Crystal record: Mg2SnCdTe4 (C2/m)

This crystal was modelled from Mg2SnZnSe4 (C2/m; itself made from MgZnO2 by substitution) by replacing Zn by Cd, then replacing Se by Te.

How was it computed?
PBEsol: plane-wave DFT (VASP), gave the structure
PET-MAD-S 1.6: machine-learned potential, relaxed for itself
r2SCAN: meta-GGA DFT (VASP), relaxed for itself

Computing times, on virtual CPUs of a shared Intel Xeon server
Method | k-points | One run
PBEsol (VASP) | 6×6×4 | 3 min on 1 CPU
r2SCAN (VASP) | 6×6×4 | 4 min on 2 CPUs
HLE17 (VASP) | 6×6×4 | 8.9 min on 1 CPU
HSE06 (VASP) | 4×4×2 | 4 min on 16 CPUs
PET-MAD-S 1.6 | n/a | under 1 s on 1 CPU
One run is the wall time to compute the 8-atom cell from scratch, at fixed geometry with those k-points, plus any analysis of its bands, orbitals and charges, which differs between methods.

Where are the atoms?
The crystal is monoclinic (C2/m). Its primitive cell in JSON:
{"lattice_angstrom": [[-1.2242, 6.9992, -2.1381], [-1.2242, 6.9992, 2.1381], [7.3496, -0.005, 0.0]], "species": ["Mg", "Mg", "Cd", "Te", "Te", "Te", "Te", "Sn"], "fractional": [[0.7556, 0.7556, 0.7513], [0.2444, 0.2444, 0.2487], [0.0, 0.0, 0.5], [0.3703, 0.3703, 0.615], [0.6297, 0.6297, 0.385], [0.867, 0.867, 0.1309], [0.133, 0.133, 0.8691], [0.5, 0.5, 0.0]]}

What does the calculation predict?
Property | Method and value
Formation energy (eV/atom) | PBEsol gives −0.537, PET-MAD-S 1.6 gives −0.653, r2SCAN gives −0.639
Volume per atom (Å³) | PBEsol gives 27.49, PET-MAD-S 1.6 gives 28.39, r2SCAN gives 28.34
Bulk modulus (GPa) | PBEsol gives 51, PET-MAD-S 1.6 gives 46, r2SCAN gives 49
Shear modulus (GPa) | PBEsol gives 27, PET-MAD-S 1.6 gives 26, r2SCAN gives 27

It has no band gap in PBEsol.

What is known of its stability?
At 0 K, PBEsol finds no imaginary vibration at the zone centre.